Mg6S5Se (C2/m)

The starting structure is a calculated one from the Alexandria database (agm006137150).

Method
Our DFT code relaxed the cell in HSE06, with our DFT code's soft PAW datasets, plane waves to 420 eV, Gaussian smearing of 0.02 eV. That geometry also served for r2SCAN+D3(BJ) (VASP). A copy was also relaxed with r2SCAN (our DFT code) and the machine-learned potential SevenNet-0+D3(BJ).

Computing times, on virtual CPUs of a shared AMD EPYC server
Method | k-points | One run
HSE06 (our DFT code) | 5×5×4 | 46 s on 4 CPUs
HSE06 (VASP) | 3×3×3 | not given
r2SCAN (our DFT code) | 5×5×4 | 46 s on 1 CPU
r2SCAN+D3(BJ) (VASP) | 5×5×4 | not given
SCAN+rVV10 (VASP) | 5×5×4 | not given
HSE12s (our DFT code) | 3×3×3 | 63 s on 1 CPU
SevenNet-0+D3(BJ) | n/a | under 1 s on 1 CPU
One run is the wall time to compute the 12-atom cell from scratch, at fixed geometry with those k-points, plus any analysis of its bands, orbitals and charges, which differs between methods. Semilocal runs correct the energies, forces and stresses of HSE06 (VASP) and HSE12s (our DFT code) for a coarse k-mesh, and a single run's time leaves them out.

The formation energy's elemental references include the S8 molecule.

Structure
{"space_group": "C2/m (No. 12)", "abc_angstrom": [6.419, 11.119, 6.417], "angles": [90, 109.48, 90], "sites": [["Mg", "4i", 0.7429, 0, 0.2539], ["Mg", "8j", 0.2552, 0.1709, 0.2526], ["S", "2d", 0, 0.5, 0.5], ["S", "4g", 0, 0.3336, 0], ["S", "4h", 0, 0.1666, 0.5], ["Se", "2a", 0, 0, 0]]}

Mg has 5 S at 2.56 to 2.63 and 1 Se at 2.67 to 2.68 Å.

Properties
Band gap (eV): HSE06 gives 3.54, r2SCAN gives 3.23, r2SCAN+D3(BJ) gives 3.21
Formation energy (eV/atom): HSE06 gives −1.554, r2SCAN gives −1.649, SevenNet-0+D3(BJ) gives −1.534
Volume per atom (Å³): HSE06 gives 17.99, r2SCAN gives 18.08, SevenNet-0+D3(BJ) gives 17.56
Bulk modulus (GPa): SevenNet-0+D3(BJ) gives 75
Harmonic-mean hole mass (m_e): r2SCAN gives 0.51, r2SCAN+D3(BJ) gives 0.51
Shear modulus (GPa): SevenNet-0+D3(BJ) gives 40

In HSE06 the gap is indirect; the valence edge is mainly S p and Se p.

Stability
At 0 K, PBEsol in our DFT code finds no imaginary vibration at the zone centre.